Relaxed structures: Pb4Zn2SeTe5

The amount of P in Pb4Zn2SeTe5 was varied, by putting it in place of one Te atom (site 4 of 5) in cells of 24 and 12 atoms. In each cell the atoms and the lattice relaxed.

P substituting for Te (site 4 of 5) in Pb4Zn2SeTe5 (Pm), 10% P, spin-polarized, relaxed in PBE (Quantum ESPRESSO):
24
Lattice="0 0 8.8286 -1.8525 7.4417 4.4143 -10.2931 -7.4517 0" pbc="T T T"
Te -9.736 -5.156 2.207
Pb -5.566 -3.702 2.207
Te -3.447 -0.245 2.207
Se -7.287 -2.488 4.425
Te -11.738 -1.598 4.429
Zn -2.318 -1.336 4.393
Te -4.891 3.484 4.398
Zn -9.674 -6.462 4.5
Pb -6.353 0.284 4.523
Te -9.883 -4.962 6.621
Pb -5.494 -3.361 6.621
Pb -9.295 -1.648 6.621
Te -3.423 -0.257 6.621
P -8.013 1.015 6.621
Pb -2.816 2.782 6.621
Zn -9.674 -6.462 8.743
Pb -6.353 0.284 8.72
Se -7.287 -2.488 8.818
Te -11.738 -1.598 8.814
Te -4.891 3.484 8.845
Zn -2.318 -1.336 8.85
Pb -9.442 -2.017 11.036
Te -8.234 1.122 11.036
Pb -2.759 2.753 11.036

P substituting for Te (site 4 of 5) in Pb4Zn2SeTe5 (Pm), 20% P, spin-polarized, relaxed in PBE (Quantum ESPRESSO):
12
Lattice="0 0 4.3988 1.7632 -7.3564 0 11.9311 0.1023 0" pbc="T T T"
Pb 7.183 -6.899 0
Zn 2.47 -6.429 0
Te 8.988 -3.88 0
Se 4.769 -2.396 0
Te 12.302 -1.534 0
Zn 9.584 -1.23 0
P 5.589 -6.203 2.199
Te 2.527 -5.006 2.199
Pb 11.084 -4.579 2.199
Pb 6.462 -3.518 2.199
Pb 2.728 -1.684 2.199
Te 8.479 -0.168 2.199
